Relaxed structures: CsHg2GaSe4

In CsHg2GaSe4, a fraction x of the Hg atoms was replaced by Cd. Every composition used one cell of 8 atoms with 2 of these sites, and the atoms and the lattice relaxed.

CsHg2GaSe4 (I222), relaxed in SCAN+rVV10 (VASP):
{"group": "I222", "cell": {"a": 6.647, "b": 8.394, "c": 9.125}, "sites": [["Cs", "2a", 0, 0, 0], ["Ga", "2c", 0, 0, 0.5], ["Hg", "4j", 0, 0.5, 0.1725], ["Se", "8k", 0.2012, 0.1739, 0.3463]]}

CsHg2GaSe4 (I222), relaxed in LDA (CP2K):
{"group": "I222", "cell": {"a": 6.67, "b": 8.039, "c": 8.847}, "sites": [["Cs", "2a", 0, 0, 0], ["Ga", "2c", 0, 0, 0.5], ["Hg", "4j", 0, 0.5, 0.1745], ["Se", "8k", 0.1998, 0.1812, 0.3438]]}

CsCdHgGaSe4 (C2), unstable to distortion according to a learned potential, relaxed in PBEsol (our DFT code) (doubtful: two programs disagree under PBEsol):
{"group": "C2", "cell": {"a": 10.353, "b": 8.997, "c": 6.724, "beta": 128.97}, "sites": [["Cd", "2b", 0, 0.6811, 0.5], ["Cs", "2a", 0, 0.9958, 0], ["Ga", "2a", 0, 0.5011, 0], ["Hg", "2b", 0, 0.3255, 0.5], ["Se", "4c", 0.1803, 0.6529, 0.9745], ["Se", "4c", 0.181, 0.3455, 0.377]]}

CsCdHgGaSe4 (C2), unstable to distortion according to a learned potential, relaxed in SCAN+rVV10 (VASP):
{"group": "C2", "cell": {"a": 10.403, "b": 8.977, "c": 6.746, "beta": 128.69}, "sites": [["Cd", "2b", 0, 0.6817, 0.5], ["Cs", "2a", 0, 0.9956, 0], ["Ga", "2a", 0, 0.5009, 0], ["Hg", "2b", 0, 0.3249, 0.5], ["Se", "4c", 0.1786, 0.6524, 0.9728], ["Se", "4c", 0.1792, 0.3461, 0.3759]]}

CsCdHgGaSe4 (C2), unstable to distortion according to a learned potential, relaxed in LDA (CP2K):
{"group": "C2", "cell": {"a": 10.246, "b": 8.779, "c": 6.735, "beta": 129.9}, "sites": [["Cd", "2b", 0, 0.6831, 0.5], ["Cs", "2a", 0, 0.9964, 0], ["Ga", "2a", 0, 0.5011, 0], ["Hg", "2b", 0, 0.3222, 0.5], ["Se", "4c", 0.1846, 0.6543, 0.9809], ["Se", "4c", 0.185, 0.3443, 0.3811]]}
